Relaxed structures: MnFeTi2O6

One point defect at a time was put into MnFeTi2O6: Ti vacancy (site 2 of 2); Fe interstitial. The perfect cell has 40 atoms. Its lattice was held, and the atoms relaxed.

A neutral Ti vacancy (site 2 of 2) in MnFeTi2O6 (R3), 40-atom cell, spin-polarized, not the ground state, relaxed in PBEsol:
{"group": "R3", "cell": {"a": 10.135, "c": 13.877}, "sites": [["Fe", "3a", 0, 0, 0.6391], ["Fe", "9b", 0.0068, 0.5002, 0.6456], ["Mn", "3a", 0, 0, 0.3433], ["Mn", "9b", 0.0032, 0.5008, 0.3537], ["O", "9b", 0.0019, 0.6534, 0.758], ["O", "9b", 0.0031, 0.8422, 0.2608], ["O", "9b", 0.0097, 0.3533, 0.2446], ["O", "9b", 0.0103, 0.823, 0.5824], ["O", "9b", 0.0188, 0.2035, 0.0821], ["O", "9b", 0.1604, 0.0167, 0.7516], ["O", "9b", 0.1646, 0.0014, 0.418], ["O", "9b", 0.1731, 0.6814, 0.5787], ["Ti", "3a", 0, 0, 0.8521], ["Ti", "9b", 0.0079, 0.5058, 0.1458], ["Ti", "9b", 0.0256, 0.5128, 0.8513]]}

A neutral Fe interstitial in MnFeTi2O6 (R3), 40-atom cell, spin-polarized, not the ground state, relaxed in PBEsol:
{"group": "R3", "cell": {"a": 10.135, "c": 13.877}, "sites": [["Fe", "3a", 0, 0, 0.6377], ["Fe", "3a", 0, 0, 0.9992], ["Fe", "9b", 0.0043, 0.5008, 0.6484], ["Mn", "3a", 0, 0, 0.3679], ["Mn", "9b", 0.0025, 0.502, 0.3547], ["O", "9b", 0.002, 0.3478, 0.2455], ["O", "9b", 0.0083, 0.8258, 0.5774], ["O", "9b", 0.0086, 0.8466, 0.2534], ["O", "9b", 0.0137, 0.1697, 0.0909], ["O", "9b", 0.0189, 0.6797, 0.0872], ["O", "9b", 0.1544, 0.4786, 0.0881], ["O", "9b", 0.1644, 0.016, 0.745], ["O", "9b", 0.1711, 0.1574, 0.9081], ["Ti", "3a", 0, 0, 0.1728], ["Ti", "3a", 0, 0, 0.8245], ["Ti", "9b", 0.0009, 0.4973, 0.8519], ["Ti", "9b", 0.0014, 0.5044, 0.1487]]}
